Computed properties of Nb2Ti3Mo4 (P-3m1)

Nb2Ti3Mo4 was built from Nb2W3Mo4 (P-3m1) by replacing W by Ti.

Method
Our DFT code relaxed the cell in r2SCAN, with our DFT code's soft PAW datasets, plane waves to 500 eV, Gaussian smearing of 0.1 eV. A copy was also relaxed with the hybrid HSE06 (our DFT code), PBEsol (our DFT code) and the machine-learned potential MACE-MPA-0.

Computing times, on virtual CPUs of a shared AMD EPYC server
Method | k-points | One run
r2SCAN (our DFT code) | 9×9×4 | 52 s on 1 CPU
r2SCAN (VASP) | 9×9×4 | not given
PBEsol (our DFT code) | 9×9×4 | 27 s on 1 CPU
r2SCAN (our DFT code, second run) | 9×9×4 | 37 s on 1 CPU
TM (VASP) | 9×9×4 | not given
HSE06 (our DFT code) | 9×9×4 | 90 s on 8 CPUs
HISS (our DFT code) | 9×9×4 | 91 s on 8 CPUs
MACE-MPA-0 | n/a | under 1 s on 1 CPU
One run is the wall time to compute the 9-atom cell from scratch, at fixed geometry with those k-points, plus any analysis of its bands, orbitals and charges, which differs between methods.

HSE06 tends to make a metal's bands too wide and its moments too large, so a GGA is often nearer to measurement. The density of states is a broadened average over interpolated bands, and can be 20% or more from the value at the Fermi level itself.

Structure
The crystal is trigonal, P-3m1 (No. 164), with a = 4.548 Å, c = 8.215 Å. Its sites are Nb 2d (1/3, 2/3, 0.217); Mo 2c (0, 0, 0.346), 2d (2/3, 1/3, 0.110); Ti 1a (0, 0, 0), 2d (2/3, 1/3, 0.429).

Properties
Property | r2SCAN | HSE06 | PBEsol | MACE-MPA-0
Formation energy (eV/atom) | −0.103 | −0.083 | −0.109 | −0.121
Volume per atom (Å³) | 16.35 | 16.21 | 15.91 | 16.49
Bulk modulus (GPa) | n/a | n/a | n/a | 181
Density of states at E_F (states/eV per atom) | 1.02 | 0.74 | 1.09 | n/a
Highest phonon at Γ (cm⁻¹) | n/a | n/a | 266 | 248

It has no band gap in r2SCAN, and the states at the Fermi level are mainly Mo d and Ti d. It has none in HSE06 or HISS either.

Stability
At 0 K, PBEsol finds no imaginary vibration at the zone centre.